Computed properties of Co9Al2Ge (P4/mmm)

This crystal was modelled from Ni9Al2Ge (P4/mmm; itself made from Ni3Al by substitution) by replacing Ni by Co.

Structure relaxed by PBEsol in our DFT code. Relaxed separately: the machine-learned potential MACE-MPA-0.

Computing times, on virtual CPUs of a shared Intel Xeon (Granite Rapids) server
Method | k-points | One run
PBEsol (our DFT code) | 9×9×3 | 1.8 min on 2 CPUs
MACE-MPA-0 | n/a | under 1 s on 1 CPU
One run is the wall time to compute the 12-atom cell from scratch, at fixed geometry with those k-points, plus any analysis of its bands, orbitals and charges, which differs between methods.

The density of states is a broadened average over interpolated bands, and can be 20% or more from the value at the Fermi level itself. The spins were started parallel, and another order may lie lower.

Property | Method and value
Formation energy (eV/atom) | PBEsol gives −0.148, MACE-MPA-0 gives −0.140
Spin moment per atom (μB) | PBEsol gives 0.89
Volume per atom (Å³) | PBEsol gives 10.96, MACE-MPA-0 gives 11.35
Bulk modulus (GPa) | MACE-MPA-0 gives 170
Density of states within 0.4 eV of E_F (states/eV per atom) | PBEsol gives 1.46

It has no band gap in PBEsol, and the states at the Fermi level are mainly Co d. Local-orbital PBE in the program CP2K has no result, as it didn't converge within the allowed steps. r2SCAN in our DFT code has no result, as its electronic state failed the program's own checks.

At 0 K, MACE-MPA-0 finds no imaginary vibration in a supercell of 48 atoms.

{"space_group": "P4/mmm (No. 123)", "abc_angstrom": [3.526, 3.526, 10.581], "angles": [90, 90, 90], "sites": [["Al", "2g", 0, 0, 0.1672], ["Co", "2f", 0, 0.5, 0], ["Co", "2h", 0.5, 0.5, 0.168], ["Co", "4i", 0, 0.5, 0.3341], ["Co", "1d", 0.5, 0.5, 0.5], ["Ge", "1b", 0, 0, 0.5]]}